Computed properties of Na4RuO4 (I4/m)

Na4RuO4 was derived from Na4IrO4 (I4/m) by replacing Ir by Ru.

Structure relaxed by PBE in the program VASP. Also run on that structure: LAK (VASP). Relaxed separately: the machine-learned potential SevenNet-0.

Computing times, on virtual CPUs of a shared server
Method | k-points | One run
PBE (VASP) | 8×8×8 | 2.2 min on 16 CPUs
LAK (VASP) | 8×8×8 | 7.5 min on 8 CPUs
SevenNet-0 | n/a | under 1 s on 1 CPU
One run is the wall time to compute the 9-atom cell from scratch, at fixed geometry with those k-points, plus any analysis of its bands, orbitals and charges, which differs between methods.

The spins were started parallel, and another order may lie lower.

The crystal is tetragonal, I4/m (No. 87), with a = 7.202 Å, c = 4.763 Å. Its sites are O 8h (0.081, 0.252, 0); Na 8h (0.406, 0.199, 0); Ru 2a (0, 0, 0). Na has 5 O at 2.30 to 2.61 Å; Ru has 4 O at 1.91 Å.

Property | Method and value
Band gap (eV) | PBE gives 0.19, LAK gives 0.55
Formation energy (eV/atom) | PBE gives −1.307, SevenNet-0 gives −1.262
Spin moment per atom (μB) | PBE gives 0.22, LAK gives 0.22
Volume per atom (Å³) | PBE gives 13.72, SevenNet-0 gives 14.07
Harmonic-mean electron mass (m_e) | LAK gives 5.601
Harmonic-mean hole mass (m_e) | LAK gives 4.38

The PBE gap is so narrow that the bands may be crossed or inverted.

At 0 K, SevenNet-0 finds it unstable against strain.